Relaxed structures: Ta2AgAl5

One point defect at a time was put into Ta2AgAl5: Al vacancy (next to 8 Al and 4 Ta); Ta-on-Al antisite (next to 8 Al and 4 Ta); Ag vacancy. The perfect cell has 32 atoms. Its lattice was held, and the atoms relaxed.

Ta2AgAl5 (P4/mmm), relaxed in r2SCAN (VASP):
{"group": "P4/mmm", "cell": {"a": 3.891, "c": 8.584}, "sites": [["Ag", "1b", 0, 0, 0.5], ["Al", "1c", 0.5, 0.5, 0], ["Al", "4i", 0, 0.5, 0.253], ["Ta", "1a", 0, 0, 0], ["Ta", "1d", 0.5, 0.5, 0.5]]}

Ta2AgAl5 (P4/mmm), relaxed in PBE (VASP):
{"group": "P4/mmm", "cell": {"a": 3.92, "c": 8.633}, "sites": [["Ag", "1b", 0, 0, 0.5], ["Al", "1c", 0.5, 0.5, 0], ["Al", "4i", 0, 0.5, 0.2535], ["Ta", "1a", 0, 0, 0], ["Ta", "1d", 0.5, 0.5, 0.5]]}

A neutral Al vacancy (next to 8 Al and 4 Ta) in Ta2AgAl5 (P4/mmm), 32-atom cell, relaxed in r2SCAN (VASP):
{"group": "I4/mmm", "cell": {"a": 7.781, "c": 17.168}, "sites": [["Ag", "8f", 0.25, 0.25, 0.25], ["Al", "2a", 0, 0, 0], ["Al", "4c", 0, 0.5, 0], ["Al", "16n", 0, 0.2482, 0.3764], ["Al", "16n", 0, 0.2508, 0.1268], ["Ta", "4d", 0, 0.5, 0.25], ["Ta", "4e", 0, 0, 0.2525], ["Ta", "8h", 0.2448, 0.2448, 0]]}

A neutral Al vacancy (next to 8 Al and 4 Ta) in Ta2AgAl5 (P4/mmm), 32-atom cell, relaxed in PBE (VASP):
{"group": "I4/mmm", "cell": {"a": 7.839, "c": 17.266}, "sites": [["Ag", "8f", 0.25, 0.25, 0.25], ["Al", "2a", 0, 0, 0], ["Al", "4c", 0, 0.5, 0], ["Al", "16n", 0, 0.2478, 0.3765], ["Al", "16n", 0, 0.251, 0.1271], ["Ta", "4d", 0, 0.5, 0.25], ["Ta", "4e", 0, 0, 0.2527], ["Ta", "8h", 0.2446, 0.2446, 0]]}

A neutral Ta-on-Al antisite (next to 8 Al and 4 Ta) in Ta2AgAl5 (P4/mmm), 32-atom cell, relaxed in r2SCAN (VASP):
{"group": "I4/mmm", "cell": {"a": 7.781, "c": 17.168}, "sites": [["Ag", "8f", 0.25, 0.25, 0.25], ["Al", "2a", 0, 0, 0], ["Al", "4c", 0, 0.5, 0], ["Al", "16n", 0, 0.2482, 0.1278], ["Al", "16n", 0, 0.2531, 0.3749], ["Ta", "2b", 0, 0, 0.5], ["Ta", "4d", 0, 0.5, 0.25], ["Ta", "4e", 0, 0, 0.2531], ["Ta", "8h", 0.2432, 0.2432, 0]]}

A neutral Ta-on-Al antisite (next to 8 Al and 4 Ta) in Ta2AgAl5 (P4/mmm), 32-atom cell, relaxed in PBE (VASP):
{"group": "I4/mmm", "cell": {"a": 7.839, "c": 17.266}, "sites": [["Ag", "8f", 0.25, 0.25, 0.25], ["Al", "2a", 0, 0, 0], ["Al", "4c", 0, 0.5, 0], ["Al", "16n", 0, 0.2483, 0.1279], ["Al", "16n", 0, 0.2527, 0.3749], ["Ta", "2b", 0, 0, 0.5], ["Ta", "4d", 0, 0.5, 0.25], ["Ta", "4e", 0, 0, 0.253], ["Ta", "8h", 0.2434, 0.2434, 0]]}

A neutral Ag vacancy in Ta2AgAl5 (P4/mmm), 32-atom cell, relaxed in r2SCAN (VASP):
{"group": "I4/mmm", "cell": {"a": 7.781, "c": 17.168}, "sites": [["Ag", "2b", 0, 0, 0.5], ["Ag", "4c", 0, 0.5, 0], ["Al", "8f", 0.25, 0.25, 0.25], ["Al", "16n", 0, 0.2465, 0.1237], ["Al", "16n", 0, 0.2501, 0.378], ["Ta", "4d", 0, 0.5, 0.25], ["Ta", "4e", 0, 0, 0.2509], ["Ta", "8h", 0.2379, 0.2379, 0]]}

A neutral Ag vacancy in Ta2AgAl5 (P4/mmm), 32-atom cell, relaxed in PBE (VASP):
{"group": "I4/mmm", "cell": {"a": 7.839, "c": 17.266}, "sites": [["Ag", "2b", 0, 0, 0.5], ["Ag", "4c", 0, 0.5, 0], ["Al", "8f", 0.25, 0.25, 0.25], ["Al", "16n", 0, 0.2461, 0.1233], ["Al", "16n", 0, 0.2505, 0.3782], ["Ta", "4d", 0, 0.5, 0.25], ["Ta", "4e", 0, 0, 0.2509], ["Ta", "8h", 0.2377, 0.2377, 0]]}
